Relaxed structures: Pb2MoO5

In Pb2MoO5, a fraction x of the Pb atoms was replaced by Ca. Every composition used one cell of 16 atoms with 4 of these sites, and the atoms and the lattice relaxed.

Pb2MoO5 (I4mm), relaxed in r2SCAN+rVV10 (VASP):
{"group": "I4mm", "cell": {"a": 5.773, "c": 8.576}, "sites": [["Mo", "2a", 0, 0, 0.2416], ["O", "2a", 0, 0, 0.4458], ["O", "8c", 0.22, 0.22, 0.1737], ["Pb", "4b", 0, 0.5, 0.0336]]}

Pb2MoO5 (I4mm), relaxed in rev-vdW-DF2 (VASP):
{"group": "I4mm", "cell": {"a": 5.825, "c": 8.686}, "sites": [["Mo", "2a", 0, 0, 0.2404], ["O", "2a", 0, 0, 0.4432], ["O", "8c", 0.2193, 0.2193, 0.1737], ["Pb", "4b", 0, 0.5, 0.0356]]}

Pb2MoO5 (I4mm), relaxed in vdW-DF-C09 (SIESTA):
{"group": "I4mm", "cell": {"a": 5.817, "c": 8.118}, "sites": [["Mo", "2a", 0, 0, 0.2434], ["O", "2a", 0, 0, 0.4603], ["O", "8c", 0.2206, 0.2206, 0.1757], ["Pb", "4b", 0, 0.5, 0.0215]]}

CaPb3Mo2O10 (Pmm2), unstable to distortion according to a learned potential, relaxed in rev-vdW-DF2 (VASP):
{"group": "Pmm2", "cell": {"a": 5.747, "b": 5.911, "c": 8.544}, "sites": [["Ca", "1b", 0, 0.5, 0.9372], ["Mo", "1a", 0, 0, 0.7653], ["Mo", "1d", 0.5, 0.5, 0.2571], ["O", "1a", 0, 0, 0.5584], ["O", "1d", 0.5, 0.5, 0.0518], ["O", "4i", 0.2206, 0.2165, 0.8326], ["O", "4i", 0.2772, 0.2835, 0.3242], ["Pb", "1b", 0, 0.5, 0.4695], ["Pb", "1c", 0.5, 0, 0.462], ["Pb", "1c", 0.5, 0, 0.9723]]}

CaPbMoO5 (Imm2), relaxed in r2SCAN+rVV10 (VASP):
{"group": "Imm2", "cell": {"a": 5.607, "b": 5.968, "c": 8.287}, "sites": [["Ca", "2b", 0, 0.5, 0.9373], ["Mo", "2a", 0, 0, 0.7616], ["O", "2a", 0, 0, 0.5501], ["O", "8e", 0.2255, 0.2134, 0.8304], ["Pb", "2b", 0, 0.5, 0.4799]]}

CaPbMoO5 (Imm2), relaxed in rev-vdW-DF2 (VASP):
{"group": "Imm2", "cell": {"a": 5.673, "b": 5.962, "c": 8.446}, "sites": [["Ca", "2b", 0, 0.5, 0.935], ["Mo", "2a", 0, 0, 0.7628], ["O", "2a", 0, 0, 0.5542], ["O", "8e", 0.2236, 0.2151, 0.8306], ["Pb", "2b", 0, 0.5, 0.4763]]}

CaPbMoO5 (Imm2), relaxed in vdW-DF-C09 (SIESTA):
{"group": "Imm2", "cell": {"a": 5.686, "b": 5.871, "c": 7.888}, "sites": [["Ca", "2b", 0, 0.5, 0.9541], ["Mo", "2a", 0, 0, 0.7593], ["O", "2a", 0, 0, 0.5365], ["O", "8e", 0.224, 0.2197, 0.8277], ["Pb", "2b", 0, 0.5, 0.4896]]}

Ca3PbMo2O10 (Pmm2), unstable to distortion according to a learned potential, relaxed in rev-vdW-DF2 (VASP) (doubtful: two programs disagree under rev-vdW-DF2):
{"group": "Pmm2", "cell": {"a": 5.756, "b": 5.869, "c": 8.209}, "sites": [["Ca", "1b", 0, 0.5, 0.9463], ["Ca", "1c", 0.5, 0, 0.4465], ["Ca", "1c", 0.5, 0, 0.9555], ["Mo", "1a", 0, 0, 0.7691], ["Mo", "1d", 0.5, 0.5, 0.2582], ["O", "1a", 0, 0, 0.5536], ["O", "1d", 0.5, 0.5, 0.0451], ["O", "4i", 0.2212, 0.2168, 0.8374], ["O", "4i", 0.2788, 0.2802, 0.3256], ["Pb", "1b", 0, 0.5, 0.4744]]}

Ca2MoO5 (I4mm), relaxed in r2SCAN+rVV10 (VASP) (doubtful: two programs disagree under rev-vdW-DF2):
{"group": "I4mm", "cell": {"a": 5.765, "c": 7.578}, "sites": [["Ca", "4b", 0, 0.5, 0.0305], ["Mo", "2a", 0, 0, 0.2389], ["O", "2a", 0, 0, 0.4683], ["O", "8c", 0.2215, 0.2215, 0.1703]]}

Ca2MoO5 (I4mm), relaxed in rev-vdW-DF2 (VASP) (doubtful: two programs disagree under rev-vdW-DF2):
{"group": "I4mm", "cell": {"a": 5.788, "c": 7.993}, "sites": [["Ca", "4b", 0, 0.5, 0.0437], ["Mo", "2a", 0, 0, 0.2358], ["O", "2a", 0, 0, 0.4555], ["O", "8c", 0.2208, 0.2208, 0.1677]]}

Ca2MoO5 (I4mm), relaxed in vdW-DF-C09 (SIESTA):
{"group": "I4mm", "cell": {"a": 5.72, "c": 7.046}, "sites": [["Ca", "4b", 0, 0.5, 0.0084], ["Mo", "2a", 0, 0, 0.2426], ["O", "2a", 0, 0, 0.4887], ["O", "8c", 0.2258, 0.2258, 0.1754]]}
